Relaxed structures: KReBr6

In KReBr6, one Re atom in 4 was replaced by Mn or Ru. All runs used one cell of 32 atoms, in which the atoms and the lattice relaxed.

Mn substituting for Re in KReBr6 (R-3), 1 in 4, spin-polarized, relaxed in r2SCAN (VASP):
{"group": "R-3", "cell": {"a": 13.93, "c": 18.852}, "sites": [["Br", "18f", 0.0043, 0.7956, 0.908], ["Br", "18f", 0.0052, 0.295, 0.9077], ["Br", "18f", 0.0331, 0.8747, 0.5741], ["Br", "18f", 0.0445, 0.1733, 0.7575], ["K", "3a", 0, 0, 0], ["K", "9e", 0, 0.5, 0], ["Mn", "3b", 0, 0, 0.5], ["Re", "9d", 0, 0.5, 0.5]]}

Mn substituting for Re in KReBr6 (R-3), 1 in 4, spin-polarized, relaxed in PBEsol (VASP):
{"group": "R-3", "cell": {"a": 13.71, "c": 18.489}, "sites": [["Br", "18f", 0.0012, 0.2891, 0.9081], ["Br", "18f", 0.0017, 0.7897, 0.9093], ["Br", "18f", 0.0365, 0.8764, 0.5745], ["Br", "18f", 0.0477, 0.1699, 0.7566], ["K", "3a", 0, 0, 0], ["K", "9e", 0, 0.5, 0], ["Mn", "3b", 0, 0, 0.5], ["Re", "9d", 0, 0.5, 0.5]]}

Ru substituting for Re in KReBr6 (R-3), 1 in 4, spin-polarized, relaxed in r2SCAN (VASP):
{"group": "R-3", "cell": {"a": 13.93, "c": 18.827}, "sites": [["Br", "18f", 0.001, 0.2959, 0.9038], ["Br", "18f", 0.0088, 0.7991, 0.9115], ["Br", "18f", 0.0342, 0.8739, 0.5745], ["Br", "18f", 0.0471, 0.1726, 0.7565], ["K", "3a", 0, 0, 0], ["K", "9e", 0, 0.5, 0], ["Re", "9d", 0, 0.5, 0.5], ["Ru", "3b", 0, 0, 0.5]]}

Ru substituting for Re in KReBr6 (R-3), 1 in 4, spin-polarized, relaxed in PBEsol (VASP) (doubtful):
{"group": "R-3", "cell": {"a": 13.712, "c": 18.48}, "sites": [["Br", "18f", 0.0037, 0.7104, 0.0973], ["Br", "18f", 0.007, 0.7934, 0.9137], ["Br", "18f", 0.0382, 0.8748, 0.5751], ["Br", "18f", 0.0522, 0.1696, 0.7556], ["K", "3a", 0, 0, 0], ["K", "9e", 0, 0.5, 0], ["Re", "9d", 0, 0.5, 0.5], ["Ru", "3b", 0, 0, 0.5]]}
